Relaxed structures: IrSi

Biaxial strain was applied to IrSi in the (001) plane. Positive strain is tensile. The atoms and the rest of the lattice relaxed, so that the only stress is the imposed one.

IrSi (P21/c), relaxed in r2SCAN (our DFT code):
{"group": "P2_1/c", "cell": {"a": 4.603, "b": 4.537, "c": 5.762, "beta": 113.52}, "sites": [["Ir", "4e", 0.2048, 0.6374, 0.866], ["Si", "4e", 0.28, 0.1412, 0.0411]]}

IrSi (P21/c), relaxed in PBEsol (our DFT code):
{"group": "P2_1/c", "cell": {"a": 4.593, "b": 4.553, "c": 5.699, "beta": 114.03}, "sites": [["Ir", "4e", 0.2037, 0.6411, 0.8713], ["Si", "4e", 0.2827, 0.144, 0.0477]]}

IrSi (P21/c), relaxed in BEEF-vdW (VASP):
{"group": "P2_1/c", "cell": {"a": 4.65, "b": 4.584, "c": 5.766, "beta": 113.79}, "sites": [["Ir", "4e", 0.2045, 0.6385, 0.8685], ["Si", "4e", 0.2831, 0.1422, 0.0444]]}

IrSi (P21/c), relaxed in HSE06 (our DFT code):
{"group": "P2_1/c", "cell": {"a": 4.628, "b": 4.526, "c": 5.682, "beta": 114.1}, "sites": [["Ir", "4e", 0.2056, 0.6386, 0.8684], ["Si", "4e", 0.2843, 0.1415, 0.0448]]}

IrSi (P21/c), -2.4% biaxial strain in the (001) plane, relaxed in r2SCAN (our DFT code):
{"group": "P2_1/c", "cell": {"a": 4.494, "b": 4.428, "c": 5.871, "beta": 111.93}, "sites": [["Ir", "4e", 0.2023, 0.636, 0.8671], ["Si", "4e", 0.2797, 0.1409, 0.0446]]}

IrSi (P21/c), -2.4% biaxial strain in the (001) plane, relaxed in PBEsol (our DFT code):
{"group": "P2_1/c", "cell": {"a": 4.483, "b": 4.444, "c": 5.813, "beta": 112.39}, "sites": [["Ir", "4e", 0.201, 0.6392, 0.8715], ["Si", "4e", 0.2826, 0.143, 0.0504]]}

IrSi (P21/c), -2.4% biaxial strain in the (001) plane, relaxed in BEEF-vdW (VASP):
{"group": "P2_1/c", "cell": {"a": 4.538, "b": 4.474, "c": 5.875, "beta": 112.14}, "sites": [["Ir", "4e", 0.2019, 0.6376, 0.8694], ["Si", "4e", 0.2827, 0.1419, 0.0478]]}

IrSi (P21/c), -2.4% biaxial strain in the (001) plane, relaxed in HSE06 (our DFT code):
{"group": "P2_1/c", "cell": {"a": 4.517, "b": 4.418, "c": 5.776, "beta": 112.41}, "sites": [["Ir", "4e", 0.2027, 0.6385, 0.8708], ["Si", "4e", 0.2844, 0.1421, 0.05]]}

IrSi (P21/c), -1.2% biaxial strain in the (001) plane, relaxed in r2SCAN (our DFT code):
{"group": "P2_1/c", "cell": {"a": 4.549, "b": 4.482, "c": 5.811, "beta": 112.72}, "sites": [["Ir", "4e", 0.2036, 0.6369, 0.8666], ["Si", "4e", 0.2796, 0.1413, 0.0426]]}

IrSi (P21/c), -1.2% biaxial strain in the (001) plane, relaxed in PBEsol (our DFT code):
{"group": "P2_1/c", "cell": {"a": 4.538, "b": 4.498, "c": 5.751, "beta": 113.21}, "sites": [["Ir", "4e", 0.2023, 0.6404, 0.8714], ["Si", "4e", 0.2824, 0.1437, 0.0488]]}

IrSi (P21/c), -1.2% biaxial strain in the (001) plane, relaxed in BEEF-vdW (VASP):
{"group": "P2_1/c", "cell": {"a": 4.594, "b": 4.529, "c": 5.815, "beta": 112.97}, "sites": [["Ir", "4e", 0.2031, 0.6383, 0.8689], ["Si", "4e", 0.2827, 0.1423, 0.0459]]}

IrSi (P21/c), -1.2% biaxial strain in the (001) plane, relaxed in HSE06 (our DFT code):
{"group": "P2_1/c", "cell": {"a": 4.573, "b": 4.473, "c": 5.723, "beta": 113.25}, "sites": [["Ir", "4e", 0.2041, 0.6387, 0.8695], ["Si", "4e", 0.2839, 0.142, 0.047]]}

IrSi (P21/c), +1.2% biaxial strain in the (001) plane, relaxed in r2SCAN (our DFT code):
{"group": "P2_1/c", "cell": {"a": 4.66, "b": 4.591, "c": 5.719, "beta": 114.31}, "sites": [["Ir", "4e", 0.2065, 0.6376, 0.8653], ["Si", "4e", 0.2808, 0.1408, 0.0397]]}

IrSi (P21/c), +1.2% biaxial strain in the (001) plane, relaxed in PBEsol (our DFT code):
{"group": "P2_1/c", "cell": {"a": 4.648, "b": 4.608, "c": 5.653, "beta": 114.81}, "sites": [["Ir", "4e", 0.2054, 0.6416, 0.8713], ["Si", "4e", 0.2833, 0.144, 0.0469]]}

IrSi (P21/c), +1.2% biaxial strain in the (001) plane, relaxed in BEEF-vdW (VASP):
{"group": "P2_1/c", "cell": {"a": 4.706, "b": 4.639, "c": 5.724, "beta": 114.59}, "sites": [["Ir", "4e", 0.206, 0.6384, 0.8679], ["Si", "4e", 0.2839, 0.1417, 0.043]]}

IrSi (P21/c), +1.2% biaxial strain in the (001) plane, relaxed in HSE06 (our DFT code):
{"group": "P2_1/c", "cell": {"a": 4.684, "b": 4.581, "c": 5.645, "beta": 114.9}, "sites": [["Ir", "4e", 0.2073, 0.6385, 0.8673], ["Si", "4e", 0.285, 0.1408, 0.0428]]}

IrSi (P21/c), +2.4% biaxial strain in the (001) plane, relaxed in r2SCAN (our DFT code):
{"group": "P2_1/c", "cell": {"a": 4.715, "b": 4.646, "c": 5.688, "beta": 115.15}, "sites": [["Ir", "4e", 0.2082, 0.6377, 0.8643], ["Si", "4e", 0.2819, 0.14, 0.0385]]}

IrSi (P21/c), +2.4% biaxial strain in the (001) plane, relaxed in PBEsol (our DFT code):
{"group": "P2_1/c", "cell": {"a": 4.703, "b": 4.662, "c": 5.616, "beta": 115.69}, "sites": [["Ir", "4e", 0.2072, 0.6418, 0.871], ["Si", "4e", 0.2844, 0.1436, 0.0463]]}

IrSi (P21/c), +2.4% biaxial strain in the (001) plane, relaxed in BEEF-vdW (VASP):
{"group": "P2_1/c", "cell": {"a": 4.761, "b": 4.694, "c": 5.689, "beta": 115.41}, "sites": [["Ir", "4e", 0.2076, 0.6382, 0.8672], ["Si", "4e", 0.2852, 0.141, 0.0418]]}

IrSi (P21/c), +2.4% biaxial strain in the (001) plane, relaxed in HSE06 (our DFT code):
{"group": "P2_1/c", "cell": {"a": 4.739, "b": 4.636, "c": 5.616, "beta": 115.75}, "sites": [["Ir", "4e", 0.2091, 0.6383, 0.8663], ["Si", "4e", 0.2862, 0.1397, 0.0411]]}

IrSi (P21/c), +2.4% biaxial strain in the (001) plane, other dimensions held, relaxed in r2SCAN (our DFT code):
{"group": "P2_1/c", "cell": {"a": 4.715, "b": 4.646, "c": 5.785, "beta": 114.04}, "sites": [["Ir", "4e", 0.2079, 0.6346, 0.8608], ["Si", "4e", 0.2794, 0.1392, 0.0345]]}

IrSi (P21/c), +2.4% biaxial strain in the (001) plane, other dimensions held, relaxed in PBEsol (our DFT code):
{"group": "P2_1/c", "cell": {"a": 4.703, "b": 4.662, "c": 5.722, "beta": 114.54}, "sites": [["Ir", "4e", 0.207, 0.6389, 0.8663], ["Si", "4e", 0.2811, 0.1428, 0.0411]]}

IrSi (P21/c), +2.4% biaxial strain in the (001) plane, other dimensions held, relaxed in BEEF-vdW (VASP):
{"group": "P2_1/c", "cell": {"a": 4.761, "b": 4.694, "c": 5.789, "beta": 114.3}, "sites": [["Ir", "4e", 0.2075, 0.6354, 0.8632], ["Si", "4e", 0.2823, 0.1402, 0.0374]]}

IrSi (P21/c), +2.4% biaxial strain in the (001) plane, other dimensions held, relaxed in HSE06 (our DFT code):
{"group": "P2_1/c", "cell": {"a": 4.739, "b": 4.636, "c": 5.704, "beta": 114.59}, "sites": [["Ir", "4e", 0.209, 0.636, 0.8629], ["Si", "4e", 0.2833, 0.1392, 0.0371]]}
